Relaxed structures: Ba5Sb2OSe

In Ba5Sb2OSe, every Se atom was replaced by S or Te. Each began in the structure of Ba5Sb2OSe, and the atoms and the lattice relaxed within its symmetry.

Ba5Sb2OSe (P4/mmm), relaxed in AM05 (SIESTA):
{"group": "P4/mmm", "cell": {"a": 5.148, "c": 12.43}, "sites": [["Ba", "1a", 0, 0, 0], ["Ba", "2e", 0, 0.5, 0.5], ["Ba", "2h", 0.5, 0.5, 0.2518], ["O", "1d", 0.5, 0.5, 0.5], ["Sb", "2g", 0, 0, 0.2927], ["Se", "1c", 0.5, 0.5, 0]]}

Ba5Sb2OS (P4/mmm), unstable to distortion according to a learned potential, relaxed in AM05 (SIESTA):
{"group": "P4/mmm", "cell": {"a": 5.135, "c": 12.274}, "sites": [["Ba", "1a", 0, 0, 0], ["Ba", "2e", 0, 0.5, 0.5], ["Ba", "2h", 0.5, 0.5, 0.2451], ["O", "1d", 0.5, 0.5, 0.5], ["S", "1c", 0.5, 0.5, 0], ["Sb", "2g", 0, 0, 0.2904]]}
